Relaxed structures: Si7CGe6

One point defect at a time was put into Si7CGe6: Si vacancy (site 5 of 7); Ge vacancy (site 2 of 6). The perfect cell has 28 atoms. Its lattice was held, and the atoms relaxed.

Si7CGe6 (P1), relaxed in LDA (VASP):
28
Lattice="-6.2339 1.8876 -0.0104 0 7.5505 0 1.1147 -3.7752 -11.2581" pbc="T T T"
Ge 0.553 -1.888 -10.291
Ge 0.553 1.887 -10.291
Si -1.731 -1.888 -9.68
Si -1.731 1.888 -9.68
Ge -2.274 0 -8.39
Ge -2.274 3.775 -8.39
Si -4.603 0 -8.184
Si -4.603 3.776 -8.184
Ge -5.167 1.888 -6.899
Ge -5.167 5.663 -6.899
Si -1.194 0 -6.286
Si -1.194 3.776 -6.286
Ge -1.734 1.888 -4.987
Ge -1.734 5.663 -4.987
Si -4.087 1.888 -4.8
Si -4.087 5.663 -4.8
Ge -4.572 3.775 -3.479
Ge -4.572 7.551 -3.479
Si -0.666 1.888 -2.848
Si -0.666 5.663 -2.848
C -1.107 0 -1.993
C -1.107 3.775 -1.993
Si -3 3.775 -1.669
Si -3 7.55 -1.669
Ge -3.891 1.887 -0.541
Ge -3.891 5.662 -0.541
Si -0.08 0 -0.383
Si -0.08 3.775 -0.383

A neutral Si vacancy (site 5 of 7) in Si7CGe6 (P1), 28-atom cell, relaxed in LDA (VASP) (doubtful: the result may have an error that comes from the set-up or the analysis):
27
Lattice="-6.2339 1.8876 -0.0104 0 7.5505 0 1.1147 -3.7752 -11.2581" pbc="T T T"
Ge 0.525 1.868 -10.295
Ge 0.578 -1.917 -10.247
Si -1.751 -1.975 -9.823
Si -1.799 1.962 -9.84
Ge -2.287 -0.004 -8.586
Ge -2.285 3.776 -8.402
Si -4.599 -0.021 -8.151
Si -4.621 3.772 -8.114
Ge -5.133 1.842 -6.815
Ge -5.135 5.692 -6.778
Si -1.214 0.034 -6.417
Si -1.21 3.798 -6.266
Ge -1.745 1.869 -5.008
Ge -1.718 5.746 -5.022
Si -4.09 1.784 -4.646
Si -4.051 5.784 -4.622
Ge -4.601 3.786 -3.52
Si -0.609 6.04 -2.896
Ge -4.456 7.546 -2.926
Si -0.702 1.849 -2.836
C -0.824 0.119 -2.061
C -1.19 3.502 -1.943
Si -3.029 3.707 -1.733
Ge -3.989 5.701 -0.751
Ge -3.947 1.747 -0.708
Si -0.073 0.003 -0.375
Si -0.15 3.721 -0.412

A neutral Ge vacancy (site 2 of 6) in Si7CGe6 (P1), 28-atom cell, relaxed in LDA (VASP):
27
Lattice="-6.2339 1.8876 -0.0104 0 7.5505 0 1.1147 -3.7752 -11.2581" pbc="T T T"
Ge 0.258 -1.963 -10.358
Ge 0.571 1.808 -10.327
Si -1.731 1.785 -9.725
Si -2.329 -0.249 -8.714
Ge -2.188 3.858 -8.606
Si -4.651 -0.101 -8.324
Si -4.524 3.728 -8.241
Ge -5.149 1.805 -7
Ge -5.124 5.6 -6.907
Si -1.256 -0.128 -6.548
Si -1.191 3.712 -6.417
Ge -1.731 1.772 -5.152
Ge -1.682 5.6 -5.076
Si -4.087 1.805 -4.869
Si -4.034 5.608 -4.758
Ge -4.539 3.663 -3.478
Ge -4.523 7.532 -3.433
Si -0.661 1.787 -2.934
Si -0.639 5.618 -2.893
C -1.088 3.733 -2.05
C -1.065 -0.075 -2.004
Si -2.957 3.675 -1.635
Si -2.944 7.566 -1.568
Ge -3.878 5.602 -0.589
Si -0.043 -0.031 -0.35
Si -0.076 3.677 -0.421
Ge -3.575 1.891 -0.093
